Relaxed structures: LaNiO3

The amount of Hf in LaNiO3 was varied, by putting it in place of one Ni atom in cells of 40 and 20 atoms. In each cell the atoms and the lattice relaxed.

Hf substituting for Ni in LaNiO3 (R-3c), 12.5% Hf, relaxed in r2SCAN:
{"group": "R-3", "cell": {"a": 10.961, "c": 13.235}, "sites": [["Hf", "3a", 0, 0, 0], ["La", "6c", 0, 0, 0.2568], ["La", "18f", 0.0128, 0.5053, 0.2486], ["Ni", "3b", 0, 0, 0.5], ["Ni", "9d", 0, 0.5, 0.5], ["Ni", "9e", 0, 0.5, 0], ["O", "18f", 0.0056, 0.7276, 0.743], ["O", "18f", 0.0058, 0.7786, 0.2454], ["O", "18f", 0.055, 0.8819, 0.913], ["O", "18f", 0.0697, 0.1667, 0.4172]]}

Hf substituting for Ni in LaNiO3 (R-3c), 12.5% Hf, relaxed in PBEsol:
{"group": "R-3", "cell": {"a": 10.913, "c": 13.112}, "sites": [["Hf", "3a", 0, 0, 0], ["La", "6c", 0, 0, 0.2572], ["La", "18f", 0.0129, 0.5058, 0.2486], ["Ni", "3b", 0, 0, 0.5], ["Ni", "9d", 0, 0.5, 0.5], ["Ni", "9e", 0, 0.5, 0], ["O", "18f", 0.0059, 0.7802, 0.245], ["O", "18f", 0.0061, 0.7262, 0.7427], ["O", "18f", 0.0539, 0.8804, 0.9129], ["O", "18f", 0.0693, 0.1669, 0.4171]]}

Hf substituting for Ni in LaNiO3 (R-3c), 12.5% Hf, relaxed in r2SCAN+rVV10:
{"group": "R-3", "cell": {"a": 10.927, "c": 13.189}, "sites": [["Hf", "3a", 0, 0, 0], ["La", "6c", 0, 0, 0.257], ["La", "18f", 0.0123, 0.5055, 0.2484], ["Ni", "3b", 0, 0, 0.5], ["Ni", "9d", 0, 0.5, 0.5], ["Ni", "9e", 0, 0.5, 0], ["O", "18f", 0.0052, 0.7281, 0.7435], ["O", "18f", 0.0059, 0.7779, 0.2452], ["O", "18f", 0.0562, 0.8827, 0.9131], ["O", "18f", 0.0701, 0.1667, 0.417]]}

Hf substituting for Ni in LaNiO3 (R-3c), 12.5% Hf, relaxed in HSE06:
{"group": "R-3", "cell": {"a": 10.947, "c": 13.204}, "sites": [["Hf", "3a", 0, 0, 0], ["La", "6c", 0, 0, 0.2579], ["La", "18f", 0.0121, 0.5055, 0.2479], ["Ni", "3b", 0, 0, 0.5], ["Ni", "9d", 0, 0.5, 0.5], ["Ni", "9e", 0, 0.5, 0], ["O", "18f", 0.0015, 0.7227, 0.7416], ["O", "18f", 0.0107, 0.7834, 0.2463], ["O", "18f", 0.0572, 0.8824, 0.9128], ["O", "18f", 0.0671, 0.1658, 0.4177]]}

Hf substituting for Ni in LaNiO3 (R-3c), 25% Hf, spin-polarized, relaxed in r2SCAN:
{"group": "R-3", "cell": {"a": 5.592, "c": 26.845}, "sites": [["Hf", "3a", 0, 0, 0], ["La", "6c", 0, 0, 0.1297], ["La", "6c", 0, 0, 0.3817], ["Ni", "3b", 0, 0, 0.5], ["Ni", "6c", 0, 0, 0.2488], ["O", "18f", 0.003, 0.5703, 0.3771], ["O", "18f", 0.0085, 0.4369, 0.1265]]}

Hf substituting for Ni in LaNiO3 (R-3c), 25% Hf, spin-polarized, relaxed in PBEsol:
{"group": "R-3", "cell": {"a": 5.554, "c": 26.553}, "sites": [["Hf", "3a", 0, 0, 0], ["La", "6c", 0, 0, 0.1303], ["La", "6c", 0, 0, 0.3824], ["Ni", "3b", 0, 0, 0.5], ["Ni", "6c", 0, 0, 0.2485], ["O", "18f", 0.0037, 0.4333, 0.126], ["O", "18f", 0.0054, 0.5704, 0.3772]]}

Hf substituting for Ni in LaNiO3 (R-3c), 25% Hf, spin-polarized, relaxed in r2SCAN+rVV10:
{"group": "R-3", "cell": {"a": 5.574, "c": 26.734}, "sites": [["Hf", "3a", 0, 0, 0], ["La", "6c", 0, 0, 0.1296], ["La", "6c", 0, 0, 0.3814], ["Ni", "3b", 0, 0, 0.5], ["Ni", "6c", 0, 0, 0.2487], ["O", "18f", 0.0039, 0.4345, 0.3771], ["O", "18f", 0.008, 0.5701, 0.1265]]}

Hf substituting for Ni in LaNiO3 (R-3c), 25% Hf, spin-polarized, relaxed in HSE06:
{"group": "R-3", "cell": {"a": 5.607, "c": 26.846}, "sites": [["Hf", "3a", 0, 0, 0], ["La", "6c", 0, 0, 0.1288], ["La", "6c", 0, 0, 0.3821], ["Ni", "3b", 0, 0, 0.5], ["Ni", "6c", 0, 0, 0.2492], ["O", "18f", 0.0018, 0.5759, 0.6223], ["O", "18f", 0.0193, 0.5814, 0.1275]]}
